Relaxed structures: NbWS3Se

The amount of P in NbWS3Se was varied, by putting it in place of one Se atom (site 1 of 2) in cells of 48 and 24 atoms. In each cell the atoms and the lattice relaxed.

NbWS3Se (P3m1), relaxed in BEEF-vdW (VASP):
{"group": "P3m1", "cell": {"a": 3.305, "c": 26.43}, "sites": [["Nb", "1b", "1/3", "2/3", 0.626], ["Nb", "1c", "2/3", "1/3", 0.8731], ["S", "1b", "1/3", "2/3", 0.4374], ["S", "1b", "1/3", "2/3", 0.8135], ["S", "1b", "1/3", "2/3", 0.9331], ["S", "1c", "2/3", "1/3", 0.1831], ["S", "1c", "2/3", "1/3", 0.5662], ["S", "1c", "2/3", "1/3", 0.6858], ["Se", "1b", "1/3", "2/3", 0.3154], ["Se", "1c", "2/3", "1/3", 0.061], ["W", "1b", "1/3", "2/3", 0.1256], ["W", "1c", "2/3", "1/3", 0.3799]]}

P substituting for Se (site 1 of 2) in NbWS3Se (P3m1), 12.5% P, relaxed in r2SCAN+rVV10 (our DFT code):
{"group": "P3m1", "cell": {"a": 6.576, "c": 24.896}, "sites": [["Nb", "1a", 0, 0, 0.625], ["Nb", "1c", "2/3", "1/3", 0.8723], ["Nb", "3d", 0.1714, 0.3428, 0.8723], ["Nb", "3d", 0.505, 0.0099, 0.6249], ["P", "1a", 0, 0, 0.3166], ["S", "1a", 0, 0, 0.441], ["S", "1a", 0, 0, 0.811], ["S", "1a", 0, 0, 0.9341], ["S", "1c", "2/3", "1/3", 0.1885], ["S", "1c", "2/3", "1/3", 0.5601], ["S", "1c", "2/3", "1/3", 0.6897], ["S", "3d", 0.166, 0.3321, 0.1886], ["S", "3d", 0.1677, 0.3353, 0.5625], ["S", "3d", 0.1677, 0.3353, 0.6873], ["S", "3d", 0.501, 0.002, 0.9361], ["S", "3d", 0.5011, 0.0022, 0.4386], ["S", "3d", 0.5011, 0.0023, 0.809], ["Se", "1c", "2/3", "1/3", 0.0607], ["Se", "3d", 0.0009, 0.5005, 0.3115], ["Se", "3d", 0.1668, 0.3336, 0.0605], ["W", "1a", 0, 0, 0.1279], ["W", "1c", "2/3", "1/3", 0.3784], ["W", "3d", 0.0003, 0.5002, 0.1282], ["W", "3d", 0.1635, 0.327, 0.3787]]}

P substituting for Se (site 1 of 2) in NbWS3Se (P3m1), 12.5% P, relaxed in rVV10 (our DFT code):
{"group": "P3m1", "cell": {"a": 6.655, "c": 24.944}, "sites": [["Nb", "1a", 0, 0, 0.625], ["Nb", "1c", "2/3", "1/3", 0.8721], ["Nb", "3d", 0.1667, 0.3334, 0.8721], ["Nb", "3d", 0.5002, 0.0004, 0.625], ["P", "1a", 0, 0, 0.3161], ["S", "1a", 0, 0, 0.4425], ["S", "1a", 0, 0, 0.8086], ["S", "1a", 0, 0, 0.9361], ["S", "1c", "2/3", "1/3", 0.189], ["S", "1c", "2/3", "1/3", 0.5611], ["S", "1c", "2/3", "1/3", 0.6888], ["S", "3d", 0, 0.5, 0.8086], ["S", "3d", 0.166, 0.332, 0.1892], ["S", "3d", 0.1667, 0.3334, 0.6887], ["S", "3d", 0.1668, 0.3335, 0.5612], ["S", "3d", 0.5, 0, 0.9361], ["S", "3d", 0.501, 0.0019, 0.44], ["Se", "1c", "2/3", "1/3", 0.0591], ["Se", "3d", 0.001, 0.5005, 0.3108], ["Se", "3d", 0.1668, 0.3337, 0.059], ["W", "1a", 0, 0, 0.1278], ["W", "1c", "2/3", "1/3", 0.3791], ["W", "3d", 0.0003, 0.5002, 0.1281], ["W", "3d", 0.1632, 0.3263, 0.3794]]}

P substituting for Se (site 1 of 2) in NbWS3Se (P3m1), 12.5% P, relaxed in BEEF-vdW (VASP):
{"group": "P3m1", "cell": {"a": 6.612, "c": 26.322}, "sites": [["Nb", "1a", 0, 0, 0.6249], ["Nb", "1c", "2/3", "1/3", 0.8733], ["Nb", "3d", 0.1697, 0.3393, 0.8733], ["Nb", "3d", 0.5031, 0.0062, 0.6249], ["P", "1a", 0, 0, 0.3183], ["S", "1a", 0, 0, 0.4373], ["S", "1a", 0, 0, 0.8144], ["S", "1a", 0, 0, 0.9324], ["S", "1c", "2/3", "1/3", 0.1859], ["S", "1c", "2/3", "1/3", 0.5638], ["S", "1c", "2/3", "1/3", 0.6859], ["S", "3d", 0.1663, 0.3326, 0.186], ["S", "3d", 0.1673, 0.3345, 0.6845], ["S", "3d", 0.1673, 0.3346, 0.5652], ["S", "3d", 0.5006, 0.0012, 0.9337], ["S", "3d", 0.5007, 0.0013, 0.8131], ["S", "3d", 0.5011, 0.0022, 0.4349], ["Se", "1c", "2/3", "1/3", 0.0635], ["Se", "3d", 0.001, 0.5005, 0.3131], ["Se", "3d", 0.1667, 0.3335, 0.0634], ["W", "1a", 0, 0, 0.1282], ["W", "1c", "2/3", "1/3", 0.3774], ["W", "3d", 0.0002, 0.5001, 0.1283], ["W", "3d", 0.1631, 0.3263, 0.3778]]}

P substituting for Se (site 1 of 2) in NbWS3Se (P3m1), 25% P, relaxed in r2SCAN+rVV10 (our DFT code):
24
Lattice="3.2854 0 0 -1.6427 2.8452 0 0 0 49.6089" pbc="T T T"
Se 1.643 0.948 1.594
W 0 1.897 3.278
S 1.643 0.948 4.786
P 0 1.897 7.76
W 1.643 0.948 9.255
S 0 1.897 10.81
S 1.643 0.948 13.843
Nb 0 1.897 15.416
S 1.643 0.948 16.989
S 0 1.897 20.002
Nb 1.643 0.948 21.568
S 0 1.897 23.146
Se 1.643 0.948 26.24
W 0 1.897 27.924
S 1.643 0.948 29.431
Se 0 1.897 32.563
W 1.643 0.948 34.244
S 0 1.897 35.751
S 1.643 0.948 38.802
Nb 0 1.897 40.378
S 1.643 0.948 41.947
S 0 1.897 44.957
Nb 1.643 0.948 46.524
S 0 1.897 48.101

P substituting for Se (site 1 of 2) in NbWS3Se (P3m1), 25% P, relaxed in rVV10 (our DFT code):
24
Lattice="3.3265 0 0 -1.6633 2.8809 0 0 0 49.6802" pbc="T T T"
Se 1.663 0.96 1.551
W 0 1.921 3.27
S 1.663 0.96 4.799
P 0 1.921 7.768
W 1.663 0.96 9.286
S 0 1.921 10.865
S 1.663 0.96 13.843
Nb 0 1.921 15.436
S 1.663 0.96 17.026
S 0 1.921 20.009
Nb 1.663 0.96 21.593
S 0 1.921 23.19
Se 1.663 0.96 26.247
W 0 1.921 27.966
S 1.663 0.96 29.495
Se 0 1.921 32.593
W 1.663 0.96 34.31
S 0 1.921 35.837
S 1.663 0.96 38.844
Nb 0 1.921 40.439
S 1.663 0.96 42.026
S 0 1.921 45.002
Nb 1.663 0.96 46.586
S 0 1.921 48.183

P substituting for Se (site 1 of 2) in NbWS3Se (P3m1), 25% P, relaxed in BEEF-vdW (VASP):
24
Lattice="3.3036 0 0 -1.6518 2.861 0 0 0 52.372" pbc="T T T"
Se 1.652 0.954 1.789
W 0 1.907 3.497
S 1.652 0.954 5.017
P 0 1.907 8.161
W 1.652 0.954 9.67
S 0 1.907 11.244
S 1.652 0.954 14.665
Nb 0 1.907 16.245
S 1.652 0.954 17.827
S 0 1.907 21.214
Nb 1.652 0.954 22.79
S 0 1.907 24.374
Se 1.652 0.954 27.752
W 0 1.907 29.459
S 1.652 0.954 30.98
Se 0 1.907 34.461
W 1.652 0.954 36.166
S 0 1.907 37.686
S 1.652 0.954 41.068
Nb 0 1.907 42.65
S 1.652 0.954 44.229
S 0 1.907 47.594
Nb 1.652 0.954 49.171
S 0 1.907 50.755
